Relaxed structures: TeO2

Shear strain was applied to TeO2 between [100] and [010]. The strain is the decrease of the right angle between them, in hundredths of a radian. Only the atoms relaxed in the strained cells.

TeO2 (C2/c), relaxed in HSE06+D3 (VASP):
{"group": "C2/c", "cell": {"a": 7.207, "b": 5.2, "c": 5.243, "beta": 101.45}, "sites": [["O", "8f", 0.1562, 0.0747, 0.1154], ["Te", "4e", 0, 0.1646, 0.75]]}

TeO2 (C2/c), relaxed in rev-vdW-DF2 (VASP):
{"group": "C2/c", "cell": {"a": 7.154, "b": 5.007, "c": 5.333, "beta": 101.6}, "sites": [["O", "8f", 0.159, 0.0816, 0.1188], ["Te", "4e", 0, 0.1789, 0.75]]}

TeO2 (C2/c), +1.5% shear strain between [100] and [010], relaxed in HSE06+D3 (VASP):
{"group": "P-1", "cell": {"a": 4.412, "b": 4.476, "c": 5.243, "alpha": 80.7, "beta": 80.78, "gamma": 71.62}, "sites": [["O", "2i", 0.0828, 0.2295, 0.8847], ["O", "2i", 0.2323, 0.0804, 0.3847], ["Te", "2i", 0.1665, 0.8371, 0.7503]]}

TeO2 (C2/c), +1.5% shear strain between [100] and [010], relaxed in rev-vdW-DF2 (VASP):
{"group": "P-1", "cell": {"a": 4.335, "b": 4.397, "c": 5.333, "alpha": 80.49, "beta": 80.55, "gamma": 69.97}, "sites": [["O", "2i", 0.0784, 0.2395, 0.8812], ["O", "2i", 0.2416, 0.0762, 0.381], ["Te", "2i", 0.1813, 0.8234, 0.7504]]}

TeO2 (C2/c), +1.5% shear strain between [100] and [010], relaxed in r2SCAN+D3(BJ) (VASP):
{"group": "P-1", "cell": {"a": 4.342, "b": 4.404, "c": 5.25, "alpha": 80.89, "beta": 80.96, "gamma": 68.82}, "sites": [["O", "2i", 0.0776, 0.234, 0.8841], ["O", "2i", 0.2362, 0.0756, 0.3839], ["Te", "2i", 0.1802, 0.8242, 0.7503]]}

TeO2 (C2/c), +1.5% shear strain between [100] and [010], relaxed in r2SCAN+rVV10 (VASP):
{"group": "P-1", "cell": {"a": 4.331, "b": 4.392, "c": 5.251, "alpha": 80.9, "beta": 80.96, "gamma": 68.42}, "sites": [["O", "2i", 0.0772, 0.2345, 0.8841], ["O", "2i", 0.2365, 0.0754, 0.3839], ["Te", "2i", 0.1825, 0.822, 0.7503]]}

TeO2 (C2/c), +3% shear strain between [100] and [010], relaxed in HSE06+D3 (VASP):
{"group": "P-1", "cell": {"a": 4.381, "b": 4.507, "c": 5.243, "alpha": 80.67, "beta": 80.81, "gamma": 71.61}, "sites": [["O", "2i", 0.084, 0.228, 0.8847], ["O", "2i", 0.2336, 0.0792, 0.3846], ["Te", "2i", 0.1684, 0.8388, 0.7505]]}

TeO2 (C2/c), +3% shear strain between [100] and [010], relaxed in rev-vdW-DF2 (VASP):
{"group": "P-1", "cell": {"a": 4.305, "b": 4.428, "c": 5.333, "alpha": 80.45, "beta": 80.58, "gamma": 69.96}, "sites": [["O", "2i", 0.0795, 0.2384, 0.8812], ["O", "2i", 0.2426, 0.0751, 0.3809], ["Te", "2i", 0.1838, 0.8255, 0.7507]]}

TeO2 (C2/c), +3% shear strain between [100] and [010], relaxed in r2SCAN+D3(BJ) (VASP):
{"group": "P-1", "cell": {"a": 4.312, "b": 4.434, "c": 5.25, "alpha": 80.86, "beta": 80.99, "gamma": 68.81}, "sites": [["O", "2i", 0.0787, 0.2328, 0.8842], ["O", "2i", 0.2372, 0.0745, 0.3838], ["Te", "2i", 0.1826, 0.8262, 0.7506]]}

TeO2 (C2/c), +3% shear strain between [100] and [010], relaxed in r2SCAN+rVV10 (VASP):
{"group": "P-1", "cell": {"a": 4.3, "b": 4.422, "c": 5.251, "alpha": 80.86, "beta": 80.99, "gamma": 68.42}, "sites": [["O", "2i", 0.078, 0.2335, 0.8841], ["O", "2i", 0.2377, 0.074, 0.3836], ["Te", "2i", 0.185, 0.8242, 0.7506]]}

TeO2 (C2/c), +4.5% shear strain between [100] and [010], relaxed in HSE06+D3 (VASP):
{"group": "P-1", "cell": {"a": 4.349, "b": 4.539, "c": 5.243, "alpha": 80.63, "beta": 80.85, "gamma": 71.6}, "sites": [["O", "2i", 0.0852, 0.2266, 0.8847], ["O", "2i", 0.2349, 0.0781, 0.3846], ["Te", "2i", 0.1705, 0.8403, 0.7508]]}

TeO2 (C2/c), +4.5% shear strain between [100] and [010], relaxed in rev-vdW-DF2 (VASP):
{"group": "P-1", "cell": {"a": 4.274, "b": 4.458, "c": 5.333, "alpha": 80.42, "beta": 80.62, "gamma": 69.95}, "sites": [["O", "2i", 0.0806, 0.2372, 0.8813], ["O", "2i", 0.2435, 0.0739, 0.3809], ["Te", "2i", 0.1864, 0.8275, 0.7511]]}

TeO2 (C2/c), +4.5% shear strain between [100] and [010], relaxed in r2SCAN+D3(BJ) (VASP):
{"group": "P-1", "cell": {"a": 4.281, "b": 4.465, "c": 5.25, "alpha": 80.82, "beta": 81.02, "gamma": 68.8}, "sites": [["O", "2i", 0.0797, 0.2317, 0.8843], ["O", "2i", 0.2382, 0.0735, 0.3836], ["Te", "2i", 0.1852, 0.8282, 0.7509]]}

TeO2 (C2/c), +4.5% shear strain between [100] and [010], relaxed in r2SCAN+rVV10 (VASP):
{"group": "P-1", "cell": {"a": 4.27, "b": 4.453, "c": 5.251, "alpha": 80.83, "beta": 81.03, "gamma": 68.41}, "sites": [["O", "2i", 0.0789, 0.2324, 0.8842], ["O", "2i", 0.2387, 0.0729, 0.3834], ["Te", "2i", 0.1875, 0.8261, 0.7509]]}
